Relaxed structures: CaCr2B6

In CaCr2B6, one Cr atom in 6 was replaced by Fe, Co or Mo. All runs used one cell of 27 atoms, in which the atoms and the lattice relaxed.

CaCr2B6 (Immm), relaxed in PBEsol:
{"group": "Immm", "cell": {"a": 3.014, "b": 6.519, "c": 8.252}, "sites": [["B", "4h", 0, 0.1369, 0.5], ["B", "8l", 0, 0.2362, 0.3027], ["Ca", "2a", 0, 0, 0], ["Cr", "4j", 0, 0.5, 0.1569]]}

Fe substituting for Cr in CaCr2B6 (Immm), 1 in 6, spin-polarized, relaxed in PBEsol:
{"group": "Imm2", "cell": {"a": 6.47, "b": 9.064, "c": 8.241}, "sites": [["B", "4c", 0.1397, 0.5, 0.499], ["B", "4c", 0.237, 0.5, 0.301], ["B", "4c", 0.2391, 0.5, 0.6964], ["B", "8e", 0.1364, 0.1655, 0.5012], ["B", "8e", 0.234, 0.1681, 0.6973], ["B", "8e", 0.2375, 0.1664, 0.3037], ["Ca", "2b", 0, 0.5, 0.9994], ["Ca", "4d", 0, 0.1675, 0.0006], ["Cr", "2a", 0, 0, 0.3446], ["Cr", "4d", 0, 0.336, 0.3423], ["Cr", "4d", 0, 0.3375, 0.6547], ["Fe", "2a", 0, 0, 0.6593]]}

Co substituting for Cr in CaCr2B6 (Immm), 1 in 6, relaxed in PBEsol:
{"group": "Imm2", "cell": {"a": 6.465, "b": 9.088, "c": 8.237}, "sites": [["B", "4c", 0.14, 0.5, 0.4982], ["B", "4c", 0.2348, 0.5, 0.3003], ["B", "4c", 0.2395, 0.5, 0.6964], ["B", "8e", 0.136, 0.1657, 0.5016], ["B", "8e", 0.2333, 0.169, 0.6974], ["B", "8e", 0.238, 0.1663, 0.3039], ["Ca", "2b", 0, 0.5, 0.9993], ["Ca", "4d", 0, 0.1678, 0.001], ["Co", "2a", 0, 0, 0.6618], ["Cr", "2a", 0, 0, 0.3444], ["Cr", "4d", 0, 0.3353, 0.3422], ["Cr", "4d", 0, 0.3395, 0.6536]]}

Mo substituting for Cr in CaCr2B6 (Immm), 1 in 6, relaxed in PBEsol:
{"group": "Imm2", "cell": {"a": 6.612, "b": 9.104, "c": 8.285}, "sites": [["B", "4c", 0.1344, 0, 0.5017], ["B", "4c", 0.2271, 0, 0.3043], ["B", "4c", 0.2347, 0, 0.6981], ["B", "8e", 0.1389, 0.3291, 0.498], ["B", "8e", 0.2352, 0.3339, 0.3021], ["B", "8e", 0.2425, 0.3309, 0.6962], ["Ca", "2a", 0, 0, 0.9991], ["Ca", "4d", 0, 0.3337, 0.0017], ["Cr", "2b", 0, 0.5, 0.3408], ["Cr", "4d", 0, 0.1681, 0.3433], ["Cr", "4d", 0, 0.1682, 0.6585], ["Mo", "2b", 0, 0.5, 0.6597]]}
